Relaxed structures: Ga2Al5As5Sb2

One point defect at a time was put into Ga2Al5As5Sb2: Sb-on-Al antisite (site 3 of 5); Sb-on-As antisite (site 5 of 5). The perfect cell has 42 atoms. Its lattice was held, and the atoms relaxed.

A neutral Sb-on-Al antisite (site 3 of 5) in Ga2Al5As5Sb2 (R3m), 42-atom cell, relaxed in PBEsol:
42
Lattice="0 -7.1062 0 -6.1542 3.5531 0 0 2.3687 -23.4363" pbc="T T T"
Ga 0 -4.738 -23.183
Ga -2.053 -1.183 -23.149
Ga -4.101 2.37 -23.149
As 0 -4.737 -20.746
As -2.052 -1.184 -20.705
As -4.102 2.37 -20.705
Al -2.039 -3.559 -19.963
Al -4.115 -0.006 -19.963
Al 0 0.015 -19.963
As -2.026 -3.567 -17.504
As -4.128 -0.013 -17.504
As 0 0.032 -17.506
Al -4.069 -2.387 -16.739
Al 0 -2.327 -16.743
Al -2.085 1.166 -16.739
As -3.852 -2.514 -14.307
As 0 -2.073 -14.314
As -2.302 1.04 -14.307
Sb 0 -4.734 -13.539
Al -2.051 -1.184 -13.419
Al -4.103 2.369 -13.419
As -2.051 -1.188 -10.962
As -4.103 2.365 -10.962
As 0 -4.742 -10.809
Al -2.075 -3.543 -10.165
Al -4.079 0.01 -10.165
Al 0 -0.031 -10.166
As -2.058 -3.549 -7.712
As -4.096 0.005 -7.712
As 0 -0.007 -7.713
Al -4.108 -2.366 -6.948
Al 0 -2.373 -6.948
Al -2.046 1.187 -6.948
Sb -4.109 -2.37 -4.302
Sb 0 -2.372 -4.302
Sb -2.046 1.183 -4.302
Ga 0 -4.735 -3.306
Ga -2.055 -1.188 -3.317
Ga -4.099 2.365 -3.317
Sb 0 -4.73 -0.7
Sb -2.057 -1.187 -0.709
Sb -4.097 2.366 -0.709

A neutral Sb-on-As antisite (site 5 of 5) in Ga2Al5As5Sb2 (R3m), 42-atom cell, relaxed in PBEsol:
42
Lattice="0 -7.1062 0 -6.1542 3.5531 0 0 2.3687 -23.4363" pbc="T T T"
Ga 0 -4.738 -23.313
Ga -2.052 -1.184 -23.155
Ga -4.103 2.369 -23.155
Sb 0 -4.737 -20.723
As -2.052 -1.184 -20.701
As -4.103 2.369 -20.701
Al -2.155 -3.493 -19.875
Al 0 -0.12 -19.876
Al -3.999 0.06 -19.875
As -2.064 -3.546 -17.42
As -4.09 0.007 -17.42
As 0 -0.014 -17.42
Al -4.107 -2.367 -16.654
Al 0 -2.373 -16.654
Al -2.047 1.186 -16.654
As -4.109 -2.366 -14.199
As 0 -2.374 -14.199
As -2.046 1.187 -14.199
Al 0 -4.737 -13.425
Al -2.052 -1.185 -13.439
Al -4.102 2.368 -13.439
As 0 -4.736 -10.973
As -2.053 -1.185 -10.984
As -4.102 2.368 -10.984
Al -2.053 -3.552 -10.213
Al -4.101 0.001 -10.213
Al 0 -0.002 -10.222
As -2.052 -3.553 -7.756
As -4.102 0 -7.756
As 0 -0.001 -7.768
Al -4.107 -2.37 -6.997
Al 0 -2.365 -6.997
Al -2.047 1.183 -6.997
Sb -4.116 -2.376 -4.349
Sb 0 -2.355 -4.349
Sb -2.038 1.177 -4.349
Ga 0 -4.717 -3.36
Ga -2.069 -1.195 -3.361
Ga -4.085 2.358 -3.361
Sb 0 -4.707 -0.75
Sb -2.078 -1.199 -0.751
Sb -4.077 2.354 -0.751
